Computed properties of Sb2O2BrI (P4mm)

This crystal was built from Bi2O2BrI (P4mm; itself made from BiOBr by substitution) by replacing Bi by Sb.

How was it computed?
PBE+D3(BJ): plane-wave DFT (VASP), gave the structure
G0W0@PBEsol: many-body GW (VASP), at the PBE+D3(BJ) geometry
MACE-MPA-0+D3(BJ): machine-learned potential, relaxed for itself

Computing times, on virtual CPUs of a shared server
Method | k-points | One run
PBE+D3(BJ) (VASP) | 7×7×3 | not given
r2SCAN+D3(BJ) (GPAW) | 7×7×3 | 5.1 min on 2 CPUs
B3LYP (VASP) | 4×4×2 | not given
G0W0@PBEsol (VASP) | 3×3×2 | not given
MACE-MPA-0+D3(BJ) | n/a | under 1 s on 1 CPU
One run is the wall time to compute the 6-atom cell from scratch, at fixed geometry with those k-points, plus any analysis of its bands, orbitals and charges, which differs between methods.

The G0W0@PBEsol k-mesh misses a band edge, which was reached by a step of 0.14 eV along the PBE+D3(BJ) bands. Spin-orbit coupling is left out of the properties listed below, though the crystal holds I. The formation energy's elemental references include the Br2 molecule and the I2 molecule.

Where are the atoms?
The crystal is tetragonal (P4mm). Its primitive cell in extended XYZ format, in Å:
6
Lattice="3.846 0 0 0 3.846 0 0 0 8.6476" pbc="T T T"
O 0 1.923 0.048
O 1.923 0 0.048
Br 0 0 2.805
I 1.923 1.923 5.666
Sb 0 0 7.479
Sb 1.923 1.923 1.25

What is known of its stability?
At 0 K, PBE+D3(BJ) finds it unstable, with imaginary vibration at the zone centre (down to 27i cm⁻¹), though local-orbital PBE+D3 in the program SIESTA finds no imaginary vibration at the zone centre.

What does the calculation predict?
Property | Method and value
Band gap (eV) | PBE+D3(BJ) gives 1.24, G0W0@PBEsol gives 1.94
Formation energy (eV/atom) | PBE+D3(BJ) gives −1.126, MACE-MPA-0+D3(BJ) gives −1.239
Volume per atom (Å³) | PBE+D3(BJ) gives 21.32, MACE-MPA-0+D3(BJ) gives 21.50
Harmonic-mean electron mass (m_e) | PBE+D3(BJ) gives 0.363

In PBE+D3(BJ) the gap is indirect; the valence edge is mainly I p; the conduction edge is mainly Sb p.